Relaxed structures: Al5N3O3

In Al5N3O3, a fraction x of the Al atoms was replaced by Ga. Every composition used one cell of 11 atoms with 5 of these sites, and the atoms and the lattice relaxed.

Al5N3O3 (Pmm2), relaxed in MS0 (VASP):
{"group": "Pmm2", "cell": {"a": 3.058, "b": 9.298, "c": 4.374}, "sites": [["Al", "1a", 0, 0, 0.9999], ["Al", "2g", 0, 0.3349, 0.0103], ["Al", "2h", 0.5, 0.1649, 0.5042], ["N", "1c", 0.5, 0, 0.2529], ["N", "2g", 0, 0.1695, 0.7494], ["O", "1b", 0, 0.5, 0.8501], ["O", "2h", 0.5, 0.3062, 0.2284]]}

Al5N3O3 (Pmm2), relaxed in r2SCAN50 (our DFT code):
{"group": "Pmm2", "cell": {"a": 3.028, "b": 9.202, "c": 4.328}, "sites": [["Al", "1a", 0, 0, 0], ["Al", "2g", 0, 0.3349, 0.0106], ["Al", "2h", 0.5, 0.1652, 0.504], ["N", "1c", 0.5, 0, 0.2529], ["N", "2g", 0, 0.1694, 0.7495], ["O", "1b", 0, 0.5, 0.8506], ["O", "2h", 0.5, 0.3061, 0.2279]]}

Al5N3O3 (Pmm2), relaxed in vdW-DF-cx (SIESTA):
{"group": "Pmm2", "cell": {"a": 3.079, "b": 9.305, "c": 4.371}, "sites": [["Al", "1a", 0, 0, 0.0024], ["Al", "2g", 0, 0.3375, 0.0088], ["Al", "2h", 0.5, 0.1663, 0.5067], ["N", "1c", 0.5, 0, 0.2557], ["N", "2g", 0, 0.1701, 0.7529], ["O", "1b", 0, 0.5, 0.8233], ["O", "2h", 0.5, 0.3124, 0.2346]]}

Al4GaN3O3 (Pmm2), relaxed in PBEsol (our DFT code):
{"group": "Pmm2", "cell": {"a": 3.081, "b": 9.36, "c": 4.412}, "sites": [["Al", "2g", 0, 0.3355, 0.0106], ["Al", "2h", 0.5, 0.167, 0.5045], ["Ga", "1a", 0, 0, 0.9992], ["N", "1c", 0.5, 0, 0.2657], ["N", "2g", 0, 0.1743, 0.7448], ["O", "1b", 0, 0.5, 0.8494], ["O", "2h", 0.5, 0.3065, 0.2266]]}

Al4GaN3O3 (Pmm2), relaxed in LDA (VASP):
{"group": "Pmm2", "cell": {"a": 3.061, "b": 9.301, "c": 4.374}, "sites": [["Al", "2g", 0, 0.3355, 0.0103], ["Al", "2h", 0.5, 0.167, 0.5052], ["Ga", "1a", 0, 0, 0], ["N", "1c", 0.5, 0, 0.2657], ["N", "2g", 0, 0.1739, 0.7458], ["O", "1b", 0, 0.5, 0.8468], ["O", "2h", 0.5, 0.3063, 0.2261]]}

Al4GaN3O3 (Pmm2), relaxed in MS0 (VASP):
{"group": "Pmm2", "cell": {"a": 3.077, "b": 9.361, "c": 4.397}, "sites": [["Al", "2g", 0, 0.3351, 0.0107], ["Al", "2h", 0.5, 0.1668, 0.5042], ["Ga", "1a", 0, 0, 0.9997], ["N", "1c", 0.5, 0, 0.2664], ["N", "2g", 0, 0.1747, 0.7434], ["O", "1b", 0, 0.5, 0.8556], ["O", "2h", 0.5, 0.3048, 0.2245]]}

Al4GaN3O3 (Pmm2), relaxed in r2SCAN50 (our DFT code):
{"group": "Pmm2", "cell": {"a": 3.045, "b": 9.258, "c": 4.362}, "sites": [["Al", "2g", 0, 0.335, 0.0108], ["Al", "2h", 0.5, 0.167, 0.5039], ["Ga", "1a", 0, 0, 0.9993], ["N", "1c", 0.5, 0, 0.2654], ["N", "2g", 0, 0.1739, 0.7442], ["O", "1b", 0, 0.5, 0.8566], ["O", "2h", 0.5, 0.3046, 0.2241]]}

Al4GaN3O3 (Pmm2), relaxed in HSE06 (our DFT code):
{"group": "Pmm2", "cell": {"a": 3.075, "b": 9.351, "c": 4.41}, "sites": [["Al", "2g", 0, 0.335, 0.0107], ["Al", "2h", 0.5, 0.1668, 0.5038], ["Ga", "1a", 0, 0, 0.999], ["N", "1c", 0.5, 0, 0.2659], ["N", "2g", 0, 0.1743, 0.7437], ["O", "1b", 0, 0.5, 0.8568], ["O", "2h", 0.5, 0.3047, 0.2246]]}

Al4GaN3O3 (Pmm2), relaxed in vdW-DF-cx (SIESTA):
{"group": "Pmm2", "cell": {"a": 3.098, "b": 9.377, "c": 4.407}, "sites": [["Al", "2g", 0, 0.3377, 0.0095], ["Al", "2h", 0.5, 0.1683, 0.5067], ["Ga", "1a", 0, 0, 0.0011], ["N", "1c", 0.5, 0, 0.2699], ["N", "2g", 0, 0.1752, 0.7467], ["O", "1b", 0, 0.5, 0.8298], ["O", "2h", 0.5, 0.3105, 0.2303]]}

Al2Ga3N3O3 (Pmm2), relaxed in PBEsol (our DFT code):
{"group": "Pmm2", "cell": {"a": 3.126, "b": 9.486, "c": 4.425}, "sites": [["Al", "2h", 0.5, 0.1647, 0.5063], ["Ga", "1a", 0, 0, 0.0045], ["Ga", "2g", 0, 0.3347, 0.005], ["N", "1c", 0.5, 0, 0.2663], ["N", "2g", 0, 0.1687, 0.7433], ["O", "1b", 0, 0.5, 0.8172], ["O", "2h", 0.5, 0.3074, 0.2451]]}

Al2Ga3N3O3 (Pmm2), relaxed in LDA (VASP):
{"group": "Pmm2", "cell": {"a": 3.102, "b": 9.415, "c": 4.385}, "sites": [["Al", "2h", 0.5, 0.165, 0.5072], ["Ga", "1a", 0, 0, 0.0053], ["Ga", "2g", 0, 0.3349, 0.0044], ["N", "1c", 0.5, 0, 0.2665], ["N", "2g", 0, 0.1686, 0.7446], ["O", "1b", 0, 0.5, 0.8149], ["O", "2h", 0.5, 0.3075, 0.2442]]}

Al2Ga3N3O3 (Pmm2), relaxed in r2SCAN+D3(BJ) (our DFT code):
{"group": "Pmm2", "cell": {"a": 3.115, "b": 9.452, "c": 4.396}, "sites": [["Al", "2h", 0.5, 0.1651, 0.5067], ["Ga", "1a", 0, 0, 0.0048], ["Ga", "2g", 0, 0.3351, 0.0051], ["N", "1c", 0.5, 0, 0.2674], ["N", "2g", 0, 0.1688, 0.743], ["O", "1b", 0, 0.5, 0.8156], ["O", "2h", 0.5, 0.3076, 0.245]]}

Al2Ga3N3O3 (Pmm2), relaxed in MS0 (VASP):
{"group": "Pmm2", "cell": {"a": 3.126, "b": 9.484, "c": 4.42}, "sites": [["Al", "2h", 0.5, 0.1645, 0.5067], ["Ga", "1a", 0, 0, 0.0074], ["Ga", "2g", 0, 0.3342, 0.0058], ["N", "1c", 0.5, 0, 0.267], ["N", "2g", 0, 0.1685, 0.7421], ["O", "1b", 0, 0.5, 0.8198], ["O", "2h", 0.5, 0.3052, 0.242]]}

Al2Ga3N3O3 (Pmm2), relaxed in r2SCAN50 (our DFT code):
{"group": "Pmm2", "cell": {"a": 3.091, "b": 9.419, "c": 4.373}, "sites": [["Al", "2h", 0.5, 0.1639, 0.5053], ["Ga", "1a", 0, 0, 0.0033], ["Ga", "2g", 0, 0.3333, 0.0058], ["N", "1c", 0.5, 0, 0.2648], ["N", "2g", 0, 0.1683, 0.7423], ["O", "1b", 0, 0.5, 0.8321], ["O", "2h", 0.5, 0.3034, 0.2401]]}

Al2Ga3N3O3 (Pmm2), relaxed in HSE06 (our DFT code):
{"group": "Pmm2", "cell": {"a": 3.124, "b": 9.512, "c": 4.421}, "sites": [["Al", "2h", 0.5, 0.1638, 0.5055], ["Ga", "1a", 0, 0, 0.0036], ["Ga", "2g", 0, 0.3336, 0.0054], ["N", "1c", 0.5, 0, 0.2656], ["N", "2g", 0, 0.1683, 0.7418], ["O", "1b", 0, 0.5, 0.8284], ["O", "2h", 0.5, 0.3042, 0.2422]]}

Al2Ga3N3O3 (Pmm2), relaxed in vdW-DF-cx (SIESTA):
{"group": "Pmm2", "cell": {"a": 3.149, "b": 9.521, "c": 4.422}, "sites": [["Al", "2h", 0.5, 0.1656, 0.508], ["Ga", "1a", 0, 0, 0.0063], ["Ga", "2g", 0, 0.3369, 0.0038], ["N", "1c", 0.5, 0, 0.2695], ["N", "2g", 0, 0.1691, 0.7441], ["O", "1b", 0, 0.5, 0.7983], ["O", "2h", 0.5, 0.3115, 0.2506]]}

AlGa4N3O3 (Pmm2), relaxed in PBEsol (our DFT code):
{"group": "Pmm2", "cell": {"a": 3.146, "b": 9.483, "c": 4.463}, "sites": [["Al", "1a", 0, 0, 0.0057], ["Ga", "2g", 0, 0.3368, 0.0054], ["Ga", "2h", 0.5, 0.1632, 0.5093], ["N", "1c", 0.5, 0, 0.2429], ["N", "2g", 0, 0.1649, 0.7592], ["O", "1b", 0, 0.5, 0.8094], ["O", "2h", 0.5, 0.3149, 0.2407]]}

AlGa4N3O3 (Pmm2), relaxed in LDA (VASP):
{"group": "Pmm2", "cell": {"a": 3.122, "b": 9.41, "c": 4.417}, "sites": [["Al", "1a", 0, 0, 0.0066], ["Ga", "2g", 0, 0.3371, 0.0048], ["Ga", "2h", 0.5, 0.1635, 0.5102], ["N", "1c", 0.5, 0, 0.2445], ["N", "2g", 0, 0.1651, 0.7597], ["O", "1b", 0, 0.5, 0.8067], ["O", "2h", 0.5, 0.3148, 0.24]]}

AlGa4N3O3 (Pmm2), relaxed in MS0 (VASP):
{"group": "Pmm2", "cell": {"a": 3.146, "b": 9.491, "c": 4.449}, "sites": [["Al", "1a", 0, 0, 0.0054], ["Ga", "2g", 0, 0.3359, 0.0062], ["Ga", "2h", 0.5, 0.1622, 0.5096], ["N", "1c", 0.5, 0, 0.2415], ["N", "2g", 0, 0.1642, 0.7588], ["O", "1b", 0, 0.5, 0.8146], ["O", "2h", 0.5, 0.3122, 0.2383]]}

AlGa4N3O3 (Pmm2), relaxed in r2SCAN50 (our DFT code):
{"group": "Pmm2", "cell": {"a": 3.111, "b": 9.41, "c": 4.412}, "sites": [["Al", "1a", 0, 0, 0.0048], ["Ga", "2g", 0, 0.3356, 0.0062], ["Ga", "2h", 0.5, 0.1627, 0.5091], ["N", "1c", 0.5, 0, 0.2428], ["N", "2g", 0, 0.1645, 0.7581], ["O", "1b", 0, 0.5, 0.8222], ["O", "2h", 0.5, 0.3105, 0.2353]]}

AlGa4N3O3 (Pmm2), relaxed in HSE06 (our DFT code):
{"group": "Pmm2", "cell": {"a": 3.145, "b": 9.504, "c": 4.465}, "sites": [["Al", "1a", 0, 0, 0.0048], ["Ga", "2g", 0, 0.3358, 0.006], ["Ga", "2h", 0.5, 0.1624, 0.509], ["N", "1c", 0.5, 0, 0.2417], ["N", "2g", 0, 0.1643, 0.7585], ["O", "1b", 0, 0.5, 0.8194], ["O", "2h", 0.5, 0.3116, 0.2373]]}

AlGa4N3O3 (Pmm2), relaxed in vdW-DF-cx (SIESTA):
{"group": "Pmm2", "cell": {"a": 3.171, "b": 9.516, "c": 4.467}, "sites": [["Al", "1a", 0, 0, 0.0075], ["Ga", "2g", 0, 0.339, 0.0042], ["Ga", "2h", 0.5, 0.1642, 0.5102], ["N", "1c", 0.5, 0, 0.2431], ["N", "2g", 0, 0.1649, 0.7618], ["O", "1b", 0, 0.5, 0.7917], ["O", "2h", 0.5, 0.3201, 0.2463]]}

Ga5N3O3 (Pmm2), relaxed in LDA (VASP):
{"group": "Pmm2", "cell": {"a": 3.135, "b": 9.457, "c": 4.456}, "sites": [["Ga", "1a", 0, 0, 0.0059], ["Ga", "2g", 0, 0.3372, 0.0053], ["Ga", "2h", 0.5, 0.1651, 0.5104], ["N", "1c", 0.5, 0, 0.2565], ["N", "2g", 0, 0.1691, 0.7548], ["O", "1b", 0, 0.5, 0.8118], ["O", "2h", 0.5, 0.3132, 0.236]]}

Ga5N3O3 (Pmm2), relaxed in r2SCAN+D3(BJ) (our DFT code):
{"group": "Pmm2", "cell": {"a": 3.153, "b": 9.502, "c": 4.476}, "sites": [["Ga", "1a", 0, 0, 0.0054], ["Ga", "2g", 0, 0.3376, 0.006], ["Ga", "2h", 0.5, 0.1656, 0.51], ["N", "1c", 0.5, 0, 0.2564], ["N", "2g", 0, 0.1694, 0.7546], ["O", "1b", 0, 0.5, 0.8122], ["O", "2h", 0.5, 0.3137, 0.2361]]}

Ga5N3O3 (Pmm2), relaxed in MS0 (VASP):
{"group": "Pmm2", "cell": {"a": 3.164, "b": 9.554, "c": 4.479}, "sites": [["Ga", "1a", 0, 0, 0.0081], ["Ga", "2g", 0, 0.3358, 0.0049], ["Ga", "2h", 0.5, 0.1651, 0.5101], ["N", "1c", 0.5, 0, 0.257], ["N", "2g", 0, 0.1686, 0.7536], ["O", "1b", 0, 0.5, 0.8189], ["O", "2h", 0.5, 0.3106, 0.2331]]}

Ga5N3O3 (Pmm2), relaxed in r2SCAN50 (our DFT code):
{"group": "Pmm2", "cell": {"a": 3.127, "b": 9.462, "c": 4.454}, "sites": [["Ga", "1a", 0, 0, 0.0048], ["Ga", "2g", 0, 0.3356, 0.0064], ["Ga", "2h", 0.5, 0.1644, 0.5093], ["N", "1c", 0.5, 0, 0.2554], ["N", "2g", 0, 0.1687, 0.7531], ["O", "1b", 0, 0.5, 0.8277], ["O", "2h", 0.5, 0.3088, 0.231]]}

Ga5N3O3 (Pmm2), relaxed in HSE06 (our DFT code):
{"group": "Pmm2", "cell": {"a": 3.163, "b": 9.561, "c": 4.51}, "sites": [["Ga", "1a", 0, 0, 0.0047], ["Ga", "2g", 0, 0.3359, 0.0062], ["Ga", "2h", 0.5, 0.1643, 0.5092], ["N", "1c", 0.5, 0, 0.2552], ["N", "2g", 0, 0.1688, 0.7531], ["O", "1b", 0, 0.5, 0.825], ["O", "2h", 0.5, 0.3098, 0.2326]]}

Ga5N3O3 (Pmm2), relaxed in vdW-DF-cx (SIESTA):
{"group": "Pmm2", "cell": {"a": 3.191, "b": 9.581, "c": 4.513}, "sites": [["Ga", "1a", 0, 0, 0.0065], ["Ga", "2g", 0, 0.3393, 0.0049], ["Ga", "2h", 0.5, 0.1661, 0.5107], ["N", "1c", 0.5, 0, 0.2575], ["N", "2g", 0, 0.1696, 0.7561], ["O", "1b", 0, 0.5, 0.7972], ["O", "2h", 0.5, 0.3181, 0.2413]]}
